Relaxed structures: C22H12S2

In C22H12S2, every S atom was replaced by O, Se or Te. Each began in the structure of C22H12S2, and the atoms and the lattice relaxed within its symmetry.

C22H12S2 (P1), relaxed in rVV10:
72
Lattice="6.0161 -0.0515 -0.0566 -0.0737 7.599 -0.3119 -0.8056 -0.9823 16.197" pbc="T T T"
C 5.574 4.087 -0.102
H 3.592 1.917 0.055
C 2.658 1.443 0.362
C 3.133 5.293 0.773
H 2.204 5.754 1.108
H 5.23 7.278 1.131
C 0.218 0.206 1.185
C 5.348 4.286 1.29
C 2.456 1.136 1.74
C 4.11 4.91 1.737
H 1.216 3.497 1.984
C 1.217 0.493 2.158
C 0.288 3.969 2.311
H 4.357 1.912 2.421
C 3.43 1.419 2.72
C 3.907 5.136 3.109
H 2.981 5.612 3.436
C 1.033 0.156 3.51
H 0.031 7.266 3.498
C 0.083 4.196 3.68
C 3.239 1.087 4.071
C 4.867 4.773 4.064
H 1.97 3.336 4.332
C 2.009 0.433 4.477
C 1.047 3.811 4.663
H 5.138 1.883 4.778
C 4.213 1.39 5.076
C 4.67 4.994 5.464
H 3.748 5.478 5.788
H 0.824 7.197 5.834
C 1.82 0.107 5.857
C 0.813 4.024 6.001
C 3.989 1.077 6.396
C 5.623 4.602 6.376
H 1.549 3.698 6.733
C 2.781 0.425 6.789
H 4.735 1.328 7.15
H 5.455 4.77 7.441
H 2.628 0.177 7.839
H 3.393 3.604 7.902
H 0.423 0.184 8.341
H 1.292 4.691 8.702
H 4.246 6.692 8.755
C 3.204 3.704 8.971
C 0.246 0.067 9.409
C 2.011 4.307 9.422
H 5.088 2.779 9.527
C 5.055 -0.565 9.796
C 4.161 3.237 9.874
H 2.146 0.953 9.978
C 1.216 0.495 10.318
C 1.744 4.435 10.781
H 0.822 4.905 11.123
C 4.789 -0.709 11.155
C 3.904 3.38 11.244
H 3.777 6.449 11.179
C 0.963 0.328 11.684
C 2.69 3.968 11.716
C -0.267 -0.228 12.151
S 4.988 2.936 12.554
S 2.05 0.751 12.996
C 2.683 3.999 13.144
C -0.287 -0.239 13.58
C 3.829 3.489 13.733
C 0.869 0.243 14.18
S 1.497 4.539 14.312
S 4.548 -0.859 14.681
C 3.822 3.515 15.168
C 0.885 0.134 15.616
C 2.582 4.109 15.634
H -0.315 2.695 15.825
C -0.355 -0.476 16.062

C22H12O2 (P1), relaxed in rVV10:
72
Lattice="5.8601 -0.0742 -0.1681 -0.0951 7.2737 -0.4124 -1.0699 -1.1592 16.2226" pbc="T T T"
C 5.637 3.828 -0.22
H 3.762 1.733 -0.088
C 2.795 1.298 0.163
C 3.102 4.991 0.517
H 5.041 6.897 0.5
C 0.242 0.135 0.836
H 2.145 5.435 0.783
C 5.328 4.049 1.155
C 2.481 1.005 1.525
C 4.05 4.643 1.53
C 1.193 0.413 1.869
H 1.335 3.342 2.074
H 4.36 1.721 2.317
C 0.379 3.794 2.343
C 3.397 1.27 2.562
C 3.77 4.875 2.886
H -0.152 6.948 3.048
C 0.908 0.12 3.212
H 2.814 5.325 3.157
C 0.093 4.023 3.697
C 3.103 0.983 3.904
C 4.685 4.547 3.898
C 1.823 0.389 4.241
H 1.966 3.233 4.46
H 4.985 1.721 4.711
C 1.012 3.679 4.735
C 4.021 1.278 4.961
C 4.401 4.766 5.283
C 1.532 0.116 5.614
H 3.448 5.222 5.554
H 0.572 -0.341 5.861
C 0.695 3.89 6.055
C 3.696 1.016 6.27
C 5.309 4.404 6.251
C 2.439 0.428 6.6
H 1.406 3.595 6.823
H 4.403 1.258 7.064
H 5.076 4.568 7.305
H 2.207 0.225 7.646
H 3.139 3.229 8.085
H 0.215 0.164 8.45
H 3.799 6.376 8.495
H 0.962 4.224 8.773
C 2.893 3.315 9.144
C -0.016 0.009 9.504
C 1.658 3.872 9.531
C 4.601 -0.625 9.691
H 4.78 2.435 9.805
C 3.824 2.868 10.092
H 1.889 0.815 10.207
C 0.929 0.375 10.472
C 1.304 4.001 10.873
H 3.198 6.002 10.88
C 4.255 -0.841 11.024
H 0.347 4.429 11.165
C 3.473 3.014 11.427
C 0.587 0.14 11.796
C 2.222 3.57 11.843
C -0.669 -0.424 12.183
O 4.286 2.672 12.511
O 1.418 0.388 12.894
C 2.317 3.539 13.26
C -0.559 -0.503 13.6
C 3.532 3.017 13.613
C 0.67 -0.028 13.979
O 1.555 3.911 14.346
O 4.545 -1.018 14.497
C 3.645 3.025 15.035
C 0.795 -0.144 15.398
C 2.375 3.605 15.441
C -0.483 -0.726 15.775
H -0.33 2.312 15.898

C22H12O2 (P1), relaxed in r2SCAN+D3(BJ):
72
Lattice="5.8677 -0.0788 -0.1926 -0.0997 7.2621 -0.4266 -1.139 -1.19 16.209" pbc="T T T"
C 5.639 3.828 -0.242
H 3.753 1.726 -0.084
C 2.791 1.293 0.155
H 5.051 6.893 0.43
C 3.11 4.974 0.483
H 2.157 5.413 0.746
C 0.245 0.144 0.813
C 5.323 4.043 1.123
C 2.473 0.999 1.506
C 4.048 4.626 1.493
C 1.188 0.418 1.842
H 1.31 3.349 2.067
H 4.337 1.705 2.303
C 0.358 3.794 2.332
C 3.378 1.26 2.542
C 3.764 4.852 2.84
H -0.164 6.946 2.99
H 2.812 5.295 3.108
C 0.897 0.124 3.174
C 0.067 4.017 3.676
C 4.67 4.523 3.847
C 3.078 0.974 3.873
C 1.803 0.39 4.201
H 1.93 3.233 4.437
H 4.946 1.702 4.682
C 0.98 3.674 4.708
C 3.988 1.261 4.927
C 4.385 4.74 5.223
H 3.435 5.188 5.489
C 1.504 0.115 5.563
H 0.548 -0.337 5.803
C 0.662 3.882 6.02
C 3.656 1.002 6.227
C 5.287 4.383 6.186
C 2.403 0.421 6.548
H 1.368 3.592 6.786
H 4.356 1.24 7.019
H 5.053 4.545 7.232
H 2.167 0.219 7.586
H 3.098 3.181 8.099
H 0.19 0.131 8.476
H 3.786 6.339 8.462
H 0.931 4.166 8.769
C 2.851 3.27 9.15
C -0.045 -0.023 9.521
C 1.621 3.823 9.527
C 4.583 -0.657 9.672
H 4.727 2.405 9.818
C 3.775 2.835 10.097
H 1.845 0.77 10.235
C 0.889 0.335 10.491
H 3.17 5.961 10.825
C 1.264 3.956 10.859
C 4.229 -0.872 10.994
H 0.311 4.383 11.142
C 3.421 2.985 11.421
C 0.537 0.103 11.804
C 2.175 3.536 11.829
C -0.716 -0.456 12.18
O 4.221 2.649 12.495
O 1.351 0.345 12.894
C 2.267 3.507 13.239
C -0.613 -0.532 13.591
C 3.476 2.987 13.587
C 0.61 -0.062 13.967
O 1.514 3.867 14.316
O 4.507 -1.041 14.454
C 3.586 2.992 15.003
C 0.731 -0.174 15.379
C 2.319 3.564 15.403
C -0.544 -0.75 15.747
H -0.41 2.29 15.894

C22H12Se2 (P1), relaxed in rVV10:
72
Lattice="6.25 -0.0836 0.0765 -0.1214 7.7764 -0.4207 -0.4775 -1.2448 15.9712" pbc="T T T"
C 5.627 4.188 -0.109
C 0.403 0.6 0.036
H 3.523 2.059 0.095
C 2.616 1.556 0.438
C 3.269 5.419 0.924
C 5.485 4.352 1.296
H 2.368 5.884 1.327
C 0.251 0.254 1.355
H 5.478 7.445 1.366
H 1.131 3.532 1.715
C 2.506 1.197 1.814
C 4.29 4.991 1.828
C 0.237 4.015 2.113
C 1.308 0.512 2.278
H 4.434 1.982 2.404
C 3.538 1.454 2.739
C 4.173 5.179 3.216
C 0.118 4.204 3.497
H 0.207 7.342 3.53
C 1.224 0.093 3.615
H 3.279 5.663 3.614
H 2.015 3.274 4.01
C 3.448 1.042 4.079
C 5.178 4.763 4.102
C 1.126 3.762 4.41
C 2.262 0.333 4.525
H 5.374 1.842 4.703
C 4.484 1.305 5.031
C 5.068 4.937 5.518
C 0.972 3.932 5.767
H 1.185 7.113 5.776
C 2.186 -0.097 5.885
H 4.177 5.431 5.91
C 4.362 0.893 6.338
C -0.192 4.573 6.286
H 1.737 3.561 6.449
C 3.204 0.18 6.769
H 5.156 1.111 7.053
H -0.302 4.703 7.364
H 3.6 3.582 7.639
H 3.132 -0.152 7.805
H 0.578 -0.033 8.136
H 1.564 4.722 8.539
C 3.456 3.679 8.715
H 4.633 6.587 8.668
C 0.438 -0.143 9.21
H 5.338 2.709 9.186
C 2.303 4.308 9.223
C 4.438 3.185 9.578
H 2.345 0.768 9.702
C 5.509 -0.819 9.783
C 1.435 0.301 10.083
C 2.099 4.426 10.597
C 5.173 6.834 10.732
C 4.245 3.317 10.956
H 1.206 4.919 10.98
H 4.253 6.386 11.109
C 1.233 0.148 11.457
C 3.067 3.919 11.491
C 0.025 -0.397 11.981
Se 5.482 2.801 12.323
Se 2.465 0.635 12.834
C 3.065 3.937 12.924
C -0.004 -0.38 13.412
C 4.172 3.419 13.56
C 1.113 0.098 14.071
Se 1.729 4.521 14.165
Se 4.899 -1.077 14.696
C 4.172 3.409 14.995
H -0.2 2.548 15.396
C 1.132 -0.016 15.507
C 2.97 4.006 15.543
